Relaxed structures: B2CS

In B2CS, every S atom was replaced by O or Se. Each began in the structure of B2CS, and the atoms and the lattice relaxed within its symmetry.

B2CS (I-42d), relaxed in HSE06 (VASP):
{"group": "I-42d", "cell": {"a": 4.127, "c": 8.17}, "sites": [["B", "8d", 0.1866, 0.75, 0.125], ["C", "4a", 0, 0, 0], ["S", "4b", 0, 0, 0.5]]}

B2CS (I-42d), relaxed in PBEsol (GPAW):
{"group": "I-42d", "cell": {"a": 4.128, "c": 8.172}, "sites": [["B", "8d", 0.186, 0.75, 0.125], ["C", "4a", 0, 0, 0], ["S", "4b", 0, 0, 0.5]]}

B2CS (I-42d), relaxed in mBEEF (VASP):
{"group": "I-42d", "cell": {"a": 4.129, "c": 8.177}, "sites": [["B", "8d", 0.1877, 0.75, 0.125], ["C", "4a", 0, 0, 0], ["S", "4b", 0, 0, 0.5]]}

B2CO (I-42d), relaxed in HSE06 (VASP):
{"group": "I-42d", "cell": {"a": 3.692, "c": 7.44}, "sites": [["B", "8d", 0.2315, 0.75, 0.125], ["C", "4a", 0, 0, 0], ["O", "4b", 0, 0, 0.5]]}

B2CO (I-42d), relaxed in PBEsol (GPAW):
{"group": "I-42d", "cell": {"a": 3.699, "c": 7.454}, "sites": [["B", "8d", 0.2312, 0.75, 0.125], ["C", "4a", 0, 0, 0], ["O", "4b", 0, 0, 0.5]]}

B2CO (I-42d), relaxed in mBEEF (VASP):
{"group": "I-42d", "cell": {"a": 3.702, "c": 7.462}, "sites": [["B", "8d", 0.2291, 0.75, 0.125], ["C", "4a", 0, 0, 0], ["O", "4b", 0, 0, 0.5]]}

B2CSe (I-42d), relaxed in HSE06 (VASP):
{"group": "I-42d", "cell": {"a": 4.299, "c": 8.408}, "sites": [["B", "8d", 0.1654, 0.75, 0.125], ["C", "4a", 0, 0, 0], ["Se", "4b", 0, 0, 0.5]]}

B2CSe (I-42d), relaxed in PBEsol (GPAW):
{"group": "I-42d", "cell": {"a": 4.299, "c": 8.406}, "sites": [["B", "8d", 0.1638, 0.75, 0.125], ["C", "4a", 0, 0, 0], ["Se", "4b", 0, 0, 0.5]]}

B2CSe (I-42d), relaxed in mBEEF (VASP):
{"group": "I-42d", "cell": {"a": 4.296, "c": 8.416}, "sites": [["B", "8d", 0.1671, 0.75, 0.125], ["C", "4a", 0, 0, 0], ["Se", "4b", 0, 0, 0.5]]}

B2CSe (I-42d), held on the lattice of B2CS, relaxed in HSE06 (VASP):
{"group": "I-42d", "cell": {"a": 4.127, "c": 8.17}, "sites": [["B", "8d", 0.1676, 0.75, 0.125], ["C", "4a", 0, 0, 0], ["Se", "4b", 0, 0, 0.5]]}

B2CSe (I-42d), held on the lattice of B2CS, relaxed in PBEsol (GPAW):
{"group": "I-42d", "cell": {"a": 4.128, "c": 8.172}, "sites": [["B", "8d", 0.1658, 0.75, 0.125], ["C", "4a", 0, 0, 0], ["Se", "4b", 0, 0, 0.5]]}

B2CSe (I-42d), held on the lattice of B2CS, relaxed in mBEEF (VASP):
{"group": "I-42d", "cell": {"a": 4.129, "c": 8.177}, "sites": [["B", "8d", 0.1688, 0.75, 0.125], ["C", "4a", 0, 0, 0], ["Se", "4b", 0, 0, 0.5]]}
